Relaxed structures: Na4RuPtSb4

A uniaxial stress strained Na4RuPtSb4 along [010]. Positive strain is tensile. Indices refer to the conventional cell of the ordered crystal (C2/m). The atoms and the rest of the lattice relaxed, so that the only stress is the imposed one.

Na4RuPtSb4 (C2/m), relaxed in PBE (GPAW):
{"group": "C2/m", "cell": {"a": 14.223, "b": 6.314, "c": 5.767, "beta": 93.7}, "sites": [["Na", "4i", 0.0866, 0.5, 0.2673], ["Na", "4i", 0.1897, 0, 0.29], ["Pt", "2c", 0, 0, 0.5], ["Ru", "2a", 0, 0, 0], ["Sb", "8j", 0.1131, 0.2533, 0.7776]]}

Na4RuPtSb4 (C2/m), relaxed in BLYP (VASP):
{"group": "C2/m", "cell": {"a": 14.566, "b": 6.495, "c": 5.864, "beta": 92.65}, "sites": [["Na", "4i", 0.0829, 0.5, 0.2638], ["Na", "4i", 0.1883, 0, 0.2826], ["Pt", "2c", 0, 0, 0.5], ["Ru", "2a", 0, 0, 0], ["Sb", "8j", 0.1121, 0.2524, 0.773]]}

Na4RuPtSb4 (C2/m), relaxed in r2SCAN+rVV10 (VASP):
{"group": "C2/m", "cell": {"a": 14.01, "b": 6.236, "c": 5.698, "beta": 93.52}, "sites": [["Na", "4i", 0.0883, 0.5, 0.2665], ["Na", "4i", 0.1896, 0, 0.2875], ["Pt", "2c", 0, 0, 0.5], ["Ru", "2a", 0, 0, 0], ["Sb", "8j", 0.114, 0.2552, 0.7759]]}

Na4RuPtSb4 (C2/m), +0.75% uniaxial strain along [010], relaxed in r2SCAN (VASP) (doubtful):
{"group": "C2/m", "cell": {"a": 14.079, "b": 6.297, "c": 5.725, "beta": 93.51}, "sites": [["Na", "4i", 0.0893, 0.5, 0.2676], ["Na", "4i", 0.1896, 0, 0.2907], ["Pt", "2c", 0, 0, 0.5], ["Ru", "2a", 0, 0, 0], ["Sb", "8j", 0.1123, 0.2548, 0.7756]]}

Na4RuPtSb4 (C2/m), +0.75% uniaxial strain along [010], relaxed in PBE (GPAW):
{"group": "C2/m", "cell": {"a": 14.164, "b": 6.362, "c": 5.767, "beta": 93.74}, "sites": [["Na", "4i", 0.0877, 0.5, 0.2675], ["Na", "4i", 0.1899, 0, 0.2898], ["Pt", "2c", 0, 0, 0.5], ["Ru", "2a", 0, 0, 0], ["Sb", "8j", 0.1128, 0.2525, 0.7777]]}

Na4RuPtSb4 (C2/m), +0.75% uniaxial strain along [010], relaxed in BLYP (VASP):
{"group": "C2/m", "cell": {"a": 14.473, "b": 6.553, "c": 5.869, "beta": 92.74}, "sites": [["Na", "4i", 0.0845, 0.5, 0.2638], ["Na", "4i", 0.1883, 0, 0.283], ["Pt", "2c", 0, 0, 0.5], ["Ru", "2a", 0, 0, 0], ["Sb", "8j", 0.1118, 0.2511, 0.7733]]}

Na4RuPtSb4 (C2/m), +1.5% uniaxial strain along [010], relaxed in r2SCAN (VASP):
{"group": "C2/m", "cell": {"a": 14.052, "b": 6.344, "c": 5.723, "beta": 93.2}, "sites": [["Na", "4i", 0.0898, 0.5, 0.2666], ["Na", "4i", 0.1898, 0, 0.2837], ["Pt", "2c", 0, 0, 0.5], ["Ru", "2a", 0, 0, 0], ["Sb", "8j", 0.1117, 0.2543, 0.7735]]}

Na4RuPtSb4 (C2/m), +1.5% uniaxial strain along [010], relaxed in PBE (GPAW):
{"group": "C2/m", "cell": {"a": 14.108, "b": 6.409, "c": 5.765, "beta": 93.78}, "sites": [["Na", "4i", 0.0887, 0.5, 0.2677], ["Na", "4i", 0.1902, 0, 0.2894], ["Pt", "2c", 0, 0, 0.5], ["Ru", "2a", 0, 0, 0], ["Sb", "8j", 0.1127, 0.2516, 0.7778]]}

Na4RuPtSb4 (C2/m), +1.5% uniaxial strain along [010], relaxed in BLYP (VASP):
{"group": "C2/m", "cell": {"a": 14.411, "b": 6.602, "c": 5.87, "beta": 92.76}, "sites": [["Na", "4i", 0.0853, 0.5, 0.2642], ["Na", "4i", 0.1888, 0, 0.2819], ["Pt", "2c", 0, 0, 0.5], ["Ru", "2a", 0, 0, 0], ["Sb", "8j", 0.1117, 0.2499, 0.7734]]}

Na4RuPtSb4 (C2/m), +2.25% uniaxial strain along [010], relaxed in r2SCAN (VASP):
{"group": "C2/m", "cell": {"a": 13.991, "b": 6.391, "c": 5.722, "beta": 93.21}, "sites": [["Na", "4i", 0.0906, 0.5, 0.2646], ["Na", "4i", 0.1901, 0, 0.284], ["Pt", "2c", 0, 0, 0.5], ["Ru", "2a", 0, 0, 0], ["Sb", "8j", 0.1117, 0.2531, 0.7732]]}

Na4RuPtSb4 (C2/m), +2.25% uniaxial strain along [010], relaxed in PBE (GPAW):
{"group": "C2/m", "cell": {"a": 14.047, "b": 6.457, "c": 5.766, "beta": 93.77}, "sites": [["Na", "4i", 0.0897, 0.5, 0.2678], ["Na", "4i", 0.1904, 0, 0.2889], ["Pt", "2c", 0, 0, 0.5], ["Ru", "2a", 0, 0, 0], ["Sb", "8j", 0.1125, 0.2505, 0.7777]]}

Na4RuPtSb4 (C2/m), +2.25% uniaxial strain along [010], relaxed in BLYP (VASP):
{"group": "C2/m", "cell": {"a": 14.356, "b": 6.651, "c": 5.869, "beta": 92.82}, "sites": [["Na", "4i", 0.0858, 0.5, 0.2645], ["Na", "4i", 0.1892, 0, 0.2828], ["Pt", "2c", 0, 0, 0.5], ["Ru", "2a", 0, 0, 0], ["Sb", "8j", 0.1117, 0.2485, 0.7736]]}

Na4RuPtSb4 (C2/m), +2.25% uniaxial strain along [010], relaxed in r2SCAN+rVV10 (VASP):
{"group": "C2/m", "cell": {"a": 13.868, "b": 6.373, "c": 5.695, "beta": 93.57}, "sites": [["Na", "4i", 0.0911, 0.5, 0.2656], ["Na", "4i", 0.1901, 0, 0.287], ["Pt", "2c", 0, 0, 0.5], ["Ru", "2a", 0, 0, 0], ["Sb", "8j", 0.1131, 0.2532, 0.7755]]}

Na4RuPtSb4 (C2/m), +2.25% uniaxial strain along [010], other dimensions held, relaxed in r2SCAN (VASP) (doubtful):
{"group": "C2/m", "cell": {"a": 14.129, "b": 6.391, "c": 5.727, "beta": 93.51}, "sites": [["Na", "4i", 0.0892, 0.5, 0.2641], ["Na", "4i", 0.19, 0, 0.2849], ["Pt", "2c", 0, 0, 0.5], ["Ru", "2a", 0, 0, 0], ["Sb", "8j", 0.111, 0.2531, 0.7739]]}

Na4RuPtSb4 (C2/m), +2.25% uniaxial strain along [010], other dimensions held, relaxed in PBE (GPAW):
{"group": "C2/m", "cell": {"a": 14.215, "b": 6.457, "c": 5.769, "beta": 93.71}, "sites": [["Na", "4i", 0.0879, 0.5, 0.2673], ["Na", "4i", 0.1903, 0, 0.2877], ["Pt", "2c", 0, 0, 0.5], ["Ru", "2a", 0, 0, 0], ["Sb", "8j", 0.1115, 0.2506, 0.777]]}

Na4RuPtSb4 (C2/m), +2.25% uniaxial strain along [010], other dimensions held, relaxed in BLYP (VASP):
{"group": "C2/m", "cell": {"a": 14.542, "b": 6.651, "c": 5.868, "beta": 92.63}, "sites": [["Na", "4i", 0.0843, 0.5, 0.2637], ["Na", "4i", 0.1886, 0, 0.2792], ["Pt", "2c", 0, 0, 0.5], ["Ru", "2a", 0, 0, 0], ["Sb", "8j", 0.1106, 0.2487, 0.7723]]}
